Crystal record: Cd2HfO4 (Pbam)

Cd2HfO4 was modelled from Cd2SnO4 (Pbam) by replacing Sn by Hf.

We optimised the atoms and lattice with plane-wave PBE in our DFT code, keeping the symmetry. We then ran the hybrid HSE06 (VASP) on the result. For comparison we relaxed it with the machine-learned potential SevenNet-l3i5 and r2SCAN (our DFT code).

Computing times, on virtual CPUs of a shared Intel Xeon (Granite Rapids) server
Method | k-points | One run
PBE (our DFT code) | 4×2×7 | 68 s on 1 CPU
r2SCAN (our DFT code) | 4×2×7 | 47 s on 1 CPU
HSE06 (VASP) | 2×1×4 | not given
SevenNet-l3i5 | n/a | 1.3 s on 1 CPU
One run is the wall time to compute the 14-atom cell from scratch, at fixed geometry with those k-points, plus any analysis of its bands, orbitals and charges, which differs between methods.

Orthorhombic, Pbam (No. 55), with a = 5.562 Å, b = 10.486 Å, c = 3.238 Å
O 4g (0.334, 0.3178, 0), 4h (0.223, 0.0524, 1/2)
Cd 4h (0.038, 0.3170, 1/2)
Hf 2a (0, 0, 0)

Hf has 6 O at 2.11 to 2.12 Å; Cd has 5 O at 2.22 to 2.43 Å.

Property | Method and value
Band gap (eV) | PBE gives 1.37, HSE06 gives 2.82, r2SCAN gives 2.02
Formation energy (eV/atom) | PBE gives −2.021, SevenNet-l3i5 gives −2.077, r2SCAN gives −2.303
Volume per atom (Å³) | PBE gives 13.49, SevenNet-l3i5 gives 13.38, r2SCAN gives 12.93
Bulk modulus (GPa) | PBE gives 92, SevenNet-l3i5 gives 110, r2SCAN gives 141
Harmonic-mean electron mass (m_e) | PBE gives 0.232, r2SCAN gives 0.266
Harmonic-mean hole mass (m_e) | PBE gives 1.13
Shear modulus (GPa) | PBE gives 42, SevenNet-l3i5 gives 43, r2SCAN gives 50
Highest TO phonon at Γ (cm⁻¹) | PBE gives 632, SevenNet-l3i5 gives 636, r2SCAN gives 656

In PBE the gap is direct; the valence edge is mainly O p; the conduction edge is mainly Cd s and O s.

At 0 K, PBE finds no imaginary vibration at the zone centre.